Relaxed structures: Hg2Ge2PAs3

Biaxial strain was applied to Hg2Ge2PAs3 in the (001) plane. Positive strain is tensile. Indices refer to the conventional cell of the ordered crystal (C2). On the tetragonal axes of the simpler crystal in which P and As aren't told apart, (001) is of the type {110}. The atoms and the rest of the lattice relaxed, so that the only stress is the imposed one.

Hg2Ge2PAs3 (C2), relaxed in r2SCAN (VASP):
{"group": "C2", "cell": {"a": 8.374, "b": 11.254, "c": 8.373, "beta": 90.3}, "sites": [["As", "4c", 0.0119, 0.1305, 0.7363], ["As", "4c", 0.2364, 0.8821, 0.9888], ["As", "4c", 0.2373, 0.3817, 0.4868], ["Ge", "2a", 0, 0.7531, 0], ["Ge", "2b", 0, 0.2568, 0.5], ["Ge", "4c", 0.2476, 0.5079, 0.2488], ["Hg", "2a", 0, 0.2566, 0], ["Hg", "2b", 0, 0.7491, 0.5], ["Hg", "4c", 0.2367, 0.5131, 0.748], ["P", "4c", 0.0201, 0.6328, 0.233]]}

Hg2Ge2PAs3 (C2), relaxed in PBEsol (VASP):
{"group": "C2", "cell": {"a": 8.33, "b": 11.263, "c": 8.328, "beta": 90.31}, "sites": [["As", "4c", 0.01, 0.1304, 0.7377], ["As", "4c", 0.2378, 0.8823, 0.9905], ["As", "4c", 0.2391, 0.3815, 0.4886], ["Ge", "2a", 0, 0.7531, 0], ["Ge", "2b", 0, 0.2569, 0.5], ["Ge", "4c", 0.2477, 0.5079, 0.249], ["Hg", "2a", 0, 0.2567, 0], ["Hg", "2b", 0, 0.7486, 0.5], ["Hg", "4c", 0.2361, 0.5133, 0.7479], ["P", "4c", 0.0191, 0.633, 0.2346]]}

Hg2Ge2PAs3 (C2), relaxed in SG4 (VASP):
{"group": "C2", "cell": {"a": 8.319, "b": 11.214, "c": 8.315, "beta": 90.33}, "sites": [["As", "4c", 0.0099, 0.1301, 0.7373], ["As", "4c", 0.2376, 0.8823, 0.9905], ["As", "4c", 0.2389, 0.3815, 0.4882], ["Ge", "2a", 0, 0.7532, 0], ["Ge", "2b", 0, 0.2568, 0.5], ["Ge", "4c", 0.2478, 0.5078, 0.2488], ["Hg", "2a", 0, 0.2565, 0], ["Hg", "2b", 0, 0.7482, 0.5], ["Hg", "4c", 0.2351, 0.5136, 0.7476], ["P", "4c", 0.02, 0.6332, 0.2341]]}

Hg2Ge2PAs3 (C2), -1% biaxial strain in the (001) plane, relaxed in r2SCAN (VASP):
{"group": "C2", "cell": {"a": 8.29, "b": 11.143, "c": 8.434, "beta": 90.29}, "sites": [["As", "4c", 0.0121, 0.1314, 0.7364], ["As", "4c", 0.2359, 0.8829, 0.9889], ["As", "4c", 0.2374, 0.3823, 0.4866], ["Ge", "2a", 0, 0.7521, 0], ["Ge", "2b", 0, 0.256, 0.5], ["Ge", "4c", 0.2476, 0.507, 0.2487], ["Hg", "2a", 0, 0.2564, 0], ["Hg", "2b", 0, 0.7484, 0.5], ["Hg", "4c", 0.2372, 0.5126, 0.7477], ["P", "4c", 0.0202, 0.6333, 0.2329]]}

Hg2Ge2PAs3 (C2), -1% biaxial strain in the (001) plane, relaxed in PBEsol (VASP):
{"group": "C2", "cell": {"a": 8.247, "b": 11.151, "c": 8.392, "beta": 90.3}, "sites": [["As", "4c", 0.0102, 0.8673, 0.2378], ["As", "4c", 0.2373, 0.6192, 0.4906], ["As", "4c", 0.2393, 0.1182, 0.9883], ["Ge", "2a", 0, 0.9922, 0], ["Ge", "2b", 0, 0.4881, 0.5], ["Ge", "4c", 0.2478, 0.2431, 0.7488], ["Hg", "2a", 0, 0.4836, 0], ["Hg", "2b", 0, 0.9923, 0.5], ["Hg", "4c", 0.2365, 0.2487, 0.2475], ["P", "4c", 0.0193, 0.3695, 0.7346]]}

Hg2Ge2PAs3 (C2), -1% biaxial strain in the (001) plane, relaxed in SG4 (VASP):
{"group": "C2", "cell": {"a": 8.235, "b": 11.102, "c": 8.382, "beta": 90.32}, "sites": [["As", "4c", 0.0102, 0.8671, 0.2375], ["As", "4c", 0.237, 0.6193, 0.4908], ["As", "4c", 0.2391, 0.1182, 0.9879], ["Ge", "2a", 0, 0.9921, 0], ["Ge", "2b", 0, 0.4882, 0.5], ["Ge", "4c", 0.2478, 0.2429, 0.7485], ["Hg", "2a", 0, 0.4832, 0], ["Hg", "2b", 0, 0.9921, 0.5], ["Hg", "4c", 0.2355, 0.249, 0.2471], ["P", "4c", 0.0202, 0.3698, 0.7341]]}

Hg2Ge2PAs3 (C2), -0.5% biaxial strain in the (001) plane, relaxed in r2SCAN (VASP):
{"group": "C2", "cell": {"a": 8.332, "b": 11.199, "c": 8.403, "beta": 90.29}, "sites": [["As", "4c", 0.012, 0.1309, 0.7363], ["As", "4c", 0.2361, 0.8825, 0.9889], ["As", "4c", 0.2373, 0.382, 0.4867], ["Ge", "2a", 0, 0.7526, 0], ["Ge", "2b", 0, 0.2564, 0.5], ["Ge", "4c", 0.2476, 0.5075, 0.2487], ["Hg", "2a", 0, 0.2565, 0], ["Hg", "2b", 0, 0.7487, 0.5], ["Hg", "4c", 0.2369, 0.5129, 0.7478], ["P", "4c", 0.0201, 0.633, 0.2329]]}

Hg2Ge2PAs3 (C2), -0.5% biaxial strain in the (001) plane, relaxed in PBEsol (VASP):
{"group": "C2", "cell": {"a": 8.289, "b": 11.207, "c": 8.36, "beta": 90.3}, "sites": [["As", "4c", 0.01, 0.1308, 0.7377], ["As", "4c", 0.2375, 0.8827, 0.9905], ["As", "4c", 0.2392, 0.3819, 0.4884], ["Ge", "2a", 0, 0.7526, 0], ["Ge", "2b", 0, 0.2565, 0.5], ["Ge", "4c", 0.2478, 0.5075, 0.2489], ["Hg", "2a", 0, 0.2565, 0], ["Hg", "2b", 0, 0.7481, 0.5], ["Hg", "4c", 0.2363, 0.5129, 0.7477], ["P", "4c", 0.0192, 0.6332, 0.2346]]}

Hg2Ge2PAs3 (C2), -0.5% biaxial strain in the (001) plane, relaxed in SG4 (VASP):
{"group": "C2", "cell": {"a": 8.277, "b": 11.158, "c": 8.347, "beta": 90.33}, "sites": [["As", "4c", 0.01, 0.1306, 0.7374], ["As", "4c", 0.2373, 0.8828, 0.9906], ["As", "4c", 0.239, 0.3818, 0.4881], ["Ge", "2a", 0, 0.7527, 0], ["Ge", "2b", 0, 0.2565, 0.5], ["Ge", "4c", 0.2479, 0.5074, 0.2487], ["Hg", "2a", 0, 0.2563, 0], ["Hg", "2b", 0, 0.7477, 0.5], ["Hg", "4c", 0.2353, 0.5133, 0.7474], ["P", "4c", 0.0201, 0.6335, 0.2341]]}

Hg2Ge2PAs3 (C2), +0.5% biaxial strain in the (001) plane, relaxed in r2SCAN (VASP):
{"group": "C2", "cell": {"a": 8.415, "b": 11.311, "c": 8.344, "beta": 90.3}, "sites": [["As", "4c", 0.0118, 0.8661, 0.2362], ["As", "4c", 0.2366, 0.6178, 0.4887], ["As", "4c", 0.2372, 0.1175, 0.9868], ["Ge", "2a", 0, 0.9932, 0], ["Ge", "2b", 0, 0.4897, 0.5], ["Ge", "4c", 0.2475, 0.2444, 0.7489], ["Hg", "2a", 0, 0.4854, 0], ["Hg", "2b", 0, 0.9927, 0.5], ["Hg", "4c", 0.2363, 0.2491, 0.2482], ["P", "4c", 0.0199, 0.3687, 0.7329]]}

Hg2Ge2PAs3 (C2), +0.5% biaxial strain in the (001) plane, relaxed in PBEsol (VASP):
{"group": "C2", "cell": {"a": 8.372, "b": 11.319, "c": 8.298, "beta": 90.31}, "sites": [["As", "4c", 0.0099, 0.866, 0.2377], ["As", "4c", 0.2379, 0.6179, 0.4904], ["As", "4c", 0.239, 0.1172, 0.9887], ["Ge", "2a", 0, 0.9932, 0], ["Ge", "2b", 0, 0.4895, 0.5], ["Ge", "4c", 0.2477, 0.2443, 0.7491], ["Hg", "2a", 0, 0.485, 0], ["Hg", "2b", 0, 0.9931, 0.5], ["Hg", "4c", 0.2359, 0.2495, 0.2481], ["P", "4c", 0.019, 0.3687, 0.7346]]}

Hg2Ge2PAs3 (C2), +0.5% biaxial strain in the (001) plane, relaxed in SG4 (VASP):
{"group": "C2", "cell": {"a": 8.36, "b": 11.27, "c": 8.284, "beta": 90.34}, "sites": [["As", "4c", 0.0098, 0.8657, 0.2373], ["As", "4c", 0.2377, 0.6179, 0.4903], ["As", "4c", 0.2388, 0.1172, 0.9885], ["Ge", "2a", 0, 0.9931, 0], ["Ge", "2b", 0, 0.4896, 0.5], ["Ge", "4c", 0.2478, 0.2442, 0.749], ["Hg", "2a", 0, 0.4847, 0], ["Hg", "2b", 0, 0.9928, 0.5], ["Hg", "4c", 0.2348, 0.2499, 0.2479], ["P", "4c", 0.0199, 0.369, 0.7342]]}

Hg2Ge2PAs3 (C2), +1% biaxial strain in the (001) plane, relaxed in r2SCAN (VASP):
{"group": "C2", "cell": {"a": 8.457, "b": 11.368, "c": 8.316, "beta": 90.31}, "sites": [["As", "4c", 0.0117, 0.8657, 0.2361], ["As", "4c", 0.2368, 0.6175, 0.4886], ["As", "4c", 0.2371, 0.1172, 0.9868], ["Ge", "2a", 0, 0.9936, 0], ["Ge", "2b", 0, 0.4902, 0.5], ["Ge", "4c", 0.2475, 0.2449, 0.7488], ["Hg", "2a", 0, 0.4857, 0], ["Hg", "2b", 0, 0.9927, 0.5], ["Hg", "4c", 0.236, 0.2492, 0.2483], ["P", "4c", 0.0198, 0.3686, 0.7329]]}

Hg2Ge2PAs3 (C2), +1% biaxial strain in the (001) plane, relaxed in PBEsol (VASP):
{"group": "C2", "cell": {"a": 8.414, "b": 11.376, "c": 8.27, "beta": 90.32}, "sites": [["As", "4c", 0.0099, 0.1296, 0.7377], ["As", "4c", 0.2381, 0.8815, 0.9903], ["As", "4c", 0.2389, 0.3809, 0.4889], ["Ge", "2a", 0, 0.7538, 0], ["Ge", "2b", 0, 0.2575, 0.5], ["Ge", "4c", 0.2477, 0.5086, 0.2492], ["Hg", "2a", 0, 0.2574, 0], ["Hg", "2b", 0, 0.7494, 0.5], ["Hg", "4c", 0.2358, 0.5138, 0.7482], ["P", "4c", 0.0188, 0.6324, 0.2346]]}

Hg2Ge2PAs3 (C2), +1% biaxial strain in the (001) plane, relaxed in SG4 (VASP):
{"group": "C2", "cell": {"a": 8.402, "b": 11.326, "c": 8.255, "beta": 90.34}, "sites": [["As", "4c", 0.0098, 0.1293, 0.7373], ["As", "4c", 0.2379, 0.8815, 0.9903], ["As", "4c", 0.2387, 0.3809, 0.4886], ["Ge", "2a", 0, 0.754, 0], ["Ge", "2b", 0, 0.2574, 0.5], ["Ge", "4c", 0.2478, 0.5086, 0.2491], ["Hg", "2a", 0, 0.2571, 0], ["Hg", "2b", 0, 0.7491, 0.5], ["Hg", "4c", 0.2347, 0.5142, 0.7481], ["P", "4c", 0.0198, 0.6327, 0.2342]]}

Hg2Ge2PAs3 (C2), +1% biaxial strain in the (001) plane, other dimensions held, relaxed in r2SCAN (VASP):
{"group": "C2", "cell": {"a": 8.457, "b": 11.368, "c": 8.373, "beta": 90.3}, "sites": [["As", "4c", 0.0119, 0.8661, 0.2361], ["As", "4c", 0.2367, 0.6177, 0.4885], ["As", "4c", 0.237, 0.1175, 0.9868], ["Ge", "2a", 0, 0.9933, 0], ["Ge", "2b", 0, 0.4897, 0.5], ["Ge", "4c", 0.2474, 0.2446, 0.7489], ["Hg", "2a", 0, 0.4856, 0], ["Hg", "2b", 0, 0.9926, 0.5], ["Hg", "4c", 0.2364, 0.249, 0.2483], ["P", "4c", 0.0198, 0.3686, 0.7329]]}

Hg2Ge2PAs3 (C2), +1% biaxial strain in the (001) plane, other dimensions held, relaxed in PBEsol (VASP):
{"group": "C2", "cell": {"a": 8.414, "b": 11.376, "c": 8.328, "beta": 90.31}, "sites": [["As", "4c", 0.0101, 0.13, 0.7377], ["As", "4c", 0.238, 0.8818, 0.9903], ["As", "4c", 0.2389, 0.3812, 0.4887], ["Ge", "2a", 0, 0.7535, 0], ["Ge", "2b", 0, 0.2572, 0.5], ["Ge", "4c", 0.2476, 0.5084, 0.2491], ["Hg", "2a", 0, 0.2571, 0], ["Hg", "2b", 0, 0.7492, 0.5], ["Hg", "4c", 0.2361, 0.5134, 0.7481], ["P", "4c", 0.0187, 0.6326, 0.2346]]}

Hg2Ge2PAs3 (C2), +1% biaxial strain in the (001) plane, other dimensions held, relaxed in SG4 (VASP):
{"group": "C2", "cell": {"a": 8.402, "b": 11.326, "c": 8.315, "beta": 90.34}, "sites": [["As", "4c", 0.0101, 0.1298, 0.7373], ["As", "4c", 0.2378, 0.8818, 0.9901], ["As", "4c", 0.2387, 0.3812, 0.4884], ["Ge", "2a", 0, 0.7536, 0], ["Ge", "2b", 0, 0.2572, 0.5], ["Ge", "4c", 0.2477, 0.5084, 0.2491], ["Hg", "2a", 0, 0.2568, 0], ["Hg", "2b", 0, 0.7489, 0.5], ["Hg", "4c", 0.2352, 0.5137, 0.748], ["P", "4c", 0.0195, 0.6328, 0.2341]]}
